Crystal record: WTaAl4 (Imma)

This crystal was built from TiTaAl4 (Imma; itself made from TiAl2 by substitution) by replacing Ti by W.

Method
Structure relaxed by PBE in the program Quantum ESPRESSO. Relaxed separately: the machine-learned potential MACE-MPA-0.

Computing times, on virtual CPUs of a shared server
Method | k-points | One run
PBE (Quantum ESPRESSO) | 8×8×8 | 2.4 min on 16 CPUs
r2SCAN (VASP) | 8×8×8 | not given
MACE-MPA-0 | n/a | under 1 s on 1 CPU
One run is the wall time to compute the 12-atom cell from scratch, at fixed geometry with those k-points, plus any analysis of its bands, orbitals and charges, which differs between methods.

The density of states is a broadened average over interpolated bands, and can be 20% or more from the value at the Fermi level itself.

Structure
The crystal is orthorhombic (Imma). Its primitive cell in POSCAR format:
WTaAl4
1.0
3.9639 0 0
0 3.9736 0
1.9819 -1.9868 11.9886
Al W Ta
8 2 2
Direct
0.4624 0.2876 0.0752
0.6194 0.1306 0.7612
0.1217 0.6283 0.7567
0.5376 0.7124 0.9248
0.7111 0.5389 0.5778
0.3806 0.8694 0.2388
0.8783 0.3717 0.2433
0.2889 0.4611 0.4222
0.9561 0.7939 0.0878
0.0439 0.2061 0.9122
0.2002 0.0498 0.5996
0.7998 0.9502 0.4004

Properties
Property | Method and value
Formation energy (eV/atom) | PBE gives −0.085, MACE-MPA-0 gives −0.107
Volume per atom (Å³) | PBE gives 15.74, MACE-MPA-0 gives 15.49
Bulk modulus (GPa) | MACE-MPA-0 gives 159
Density of states within 0.4 eV of E_F (states/eV per atom) | PBE gives 0.56

It has no band gap in PBE, and the states at the Fermi level are mainly W d, Ta d and Al p. The force field EAM has no result, as it relaxes the crystal to another structure.

Stability
At 0 K, MACE-MPA-0 finds it unstable, with imaginary vibration in a supercell of 48 atoms (down to 43i cm⁻¹).